Relaxed structures: LaMn4Al8

One point defect at a time was put into LaMn4Al8: Al-on-Mn antisite; Mn interstitial; La interstitial. The perfect cell has 26 atoms. Its lattice was held, and the atoms relaxed.

LaMn4Al8 (I4/mmm), spin-polarized, not the ground state, relaxed in PBEsol:
{"group": "I4/mmm", "cell": {"a": 8.838, "c": 5.133}, "sites": [["Al", "8i", 0, 0.3411, 0], ["Al", "8j", 0, 0.2278, 0.5], ["La", "2a", 0, 0, 0], ["Mn", "8f", 0.25, 0.25, 0.25]]}

LaMn4Al8 (I4/mmm), spin-polarized, not the ground state, relaxed in r2SCAN (doubtful):
{"group": "I4/mmm", "cell": {"a": 8.985, "c": 5.229}, "sites": [["Al", "8i", 0, 0.3463, 0], ["Al", "8j", 0, 0.2308, 0.5], ["La", "2a", 0, 0, 0], ["Mn", "8f", 0.25, 0.25, 0.25]]}

A neutral Al-on-Mn antisite in LaMn4Al8 (I4/mmm), 26-atom cell, spin-polarized, not the ground state, relaxed in PBEsol:
26
Lattice="4.419 -4.419 -2.5663 -4.419 -4.419 2.5663 -4.419 -4.419 -7.6988" pbc="T T T"
Mn -2.205 -11.025 -8.928
Al -2.054 -8.754 -7.76
La -4.405 -4.405 -7.673
Al -0.066 -6.841 -7.643
Mn -2.21 -6.629 -6.416
Al -5.785 -8.906 -5.219
Al -4.353 -6.416 -5.189
Al 0.021 -5.842 -5.134
Al -2.365 -4.503 -5.072
Al -3.053 -8.77 -5.046
Mn -2.227 -6.654 -3.815
Al -6.629 -6.629 -3.849
Al -1.963 -8.865 -2.559
Al 0.008 -6.828 -2.569
La -4.433 -4.433 -2.592
Al 1.408 -4.425 -2.584
Al -4.337 -7.48 -2.496
Al -1.408 -4.413 -2.549
Mn -6.633 -6.651 -1.337
Mn -2.21 -6.629 -1.283
Mn -2.21 -2.21 -1.283
Al -0.082 -5.777 -0.071
Al -4.427 -6.429 0.003
Al -2.456 -4.392 -0.007
Al -0.021 -2.996 0.002
Mn -2.192 -6.603 1.249

A neutral Al-on-Mn antisite in LaMn4Al8 (I4/mmm), 26-atom cell, spin-polarized, not the ground state, relaxed in r2SCAN (doubtful):
26
Lattice="4.4927 -4.4927 -2.6144 -4.4927 -4.4927 2.6144 -4.4927 -4.4927 -7.8433" pbc="T T T"
Mn -2.254 -11.213 -9.115
Al -2.104 -8.921 -7.874
Al -4.516 -7.582 -7.827
Al -0.051 -6.927 -7.816
La -4.479 -4.483 -7.808
Mn -2.246 -6.739 -6.536
Al -5.849 -9.024 -5.273
La -0.013 -8.995 -5.264
Al -4.442 -6.551 -5.256
Al -3.136 -8.947 -5.185
Al 0.023 -5.896 -5.245
Al -2.389 -4.557 -5.198
Mn -2.25 -6.772 -3.91
Al -6.739 -6.739 -3.922
Al -2.033 -9.008 -2.607
Al -4.434 -7.637 -2.589
Al 0.009 -6.915 -2.622
Al -1.39 -4.49 -2.602
Al 1.39 -4.495 -2.627
Mn -6.731 -6.757 -1.343
Mn -2.246 -6.739 -1.307
Mn -2.246 -2.246 -1.307
Al -4.501 -6.563 0.008
Al -0.059 -5.841 -0.025
Al -2.46 -4.47 -0.007
Mn -2.242 -6.706 1.296

A neutral Mn interstitial in LaMn4Al8 (I4/mmm), 26-atom cell, spin-polarized, not the ground state, relaxed in PBEsol (doubtful):
27
Lattice="4.419 -4.419 -2.5663 -4.419 -4.419 2.5663 -4.419 -4.419 -7.6988" pbc="T T T"
Mn -2.264 -10.967 -8.771
Mn -2.264 -6.531 -8.771
Al 0.073 -6.904 -7.782
La -4.403 -13.168 -7.69
Al -4.509 -10.119 -7.56
Al -4.509 -7.378 -7.56
Al -1.893 -8.749 -7.545
Mn -2.185 -10.974 -6.497
Mn -2.185 -6.523 -6.497
Al 0.085 -5.818 -5.535
Al -3.028 -8.749 -5.163
Al -4.346 -6.175 -5.215
Al -2.257 -4.33 -5.184
Al -5.744 -8.749 -5.148
La -0.028 -8.749 -5.038
Mn -2.055 -6.456 -3.921
Mn -0.005 -4.33 -3.81
Mn 2.06 -6.423 -3.716
Al -4.334 -7.261 -2.968
Al -2.086 -8.749 -2.551
Al -0.062 -6.619 -2.421
Al -1.55 -4.33 -2.141
Al 1.467 -4.33 -2.082
Mn -6.474 -6.623 -1.355
Mn -2.359 -6.656 -1.15
Al -4.481 -6.46 0.145
Al -2.529 -4.33 0.179

A neutral Mn interstitial in LaMn4Al8 (I4/mmm), 26-atom cell, spin-polarized, not the ground state, relaxed in r2SCAN (doubtful):
27
Lattice="4.4927 -4.4927 -2.6144 -4.4927 -4.4927 2.6144 -4.4927 -4.4927 -7.8433" pbc="T T T"
Mn -2.272 -11.137 -9.056
Mn -2.272 -6.652 -9.056
Al 0.041 -6.951 -7.923
La -4.463 -13.387 -7.795
Al -4.521 -10.28 -7.734
Al -1.998 -8.895 -7.724
Al -4.521 -7.51 -7.734
Mn -2.201 -11.142 -6.537
Mn -2.201 -6.648 -6.537
Al 0.107 -5.877 -5.649
Al -5.84 -8.895 -5.253
Al -4.452 -6.346 -5.309
Al -2.361 -4.402 -5.305
Al -3.062 -8.895 -5.219
La 0.004 -8.895 -5.176
Mn -2.105 -6.528 -3.916
Mn -0.173 -4.402 -3.881
Mn 2.08 -6.547 -3.828
Al -4.385 -7.42 -3.035
Al -2.09 -8.895 -2.595
Al -0.056 -6.77 -2.452
Al 1.49 -4.402 -2.216
Al -1.486 -4.402 -2.018
Mn -6.598 -6.769 -1.302
Mn -2.412 -6.75 -1.213
Al -4.548 -6.527 0.162
Al -2.601 -4.402 0.195

A neutral La interstitial in LaMn4Al8 (I4/mmm), 26-atom cell, spin-polarized, not the ground state, relaxed in PBEsol:
27
Lattice="4.419 -4.419 -2.5663 -4.419 -4.419 2.5663 -4.419 -4.419 -7.6988" pbc="T T T"
Al -1.981 -8.84 -7.777
Al -4.229 -10.263 -7.682
Al -4.293 -7.235 -7.665
Al 0 -6.768 -7.699
Mn -2.213 -11.033 -6.401
Mn -6.609 -6.713 -6.382
Mn -2.206 -6.614 -6.43
La -0.259 -8.698 -5.354
Al -3.114 -8.824 -5.315
Al -4.419 -6.381 -5.133
Al -0.19 -5.844 -5.149
Al -2.438 -4.421 -5.054
Al -5.724 -8.824 -4.95
La -8.579 -8.698 -4.911
Mn -2.229 -6.713 -3.883
Mn -2.222 -2.258 -3.791
Al -2.614 -8.827 -2.701
Al 1.951 -4.73 -2.659
Al -4.545 -7.235 -2.6
Al 0 -6.496 -2.566
Al 0 -3.268 -2.566
Al -1.951 -4.73 -2.473
Mn -2.203 -2.427 -1.352
Mn -2.216 -6.846 -1.214
La -4.419 -5.002 0
Al -1.805 -4.408 0.135
Mn -2.197 -6.677 1.224
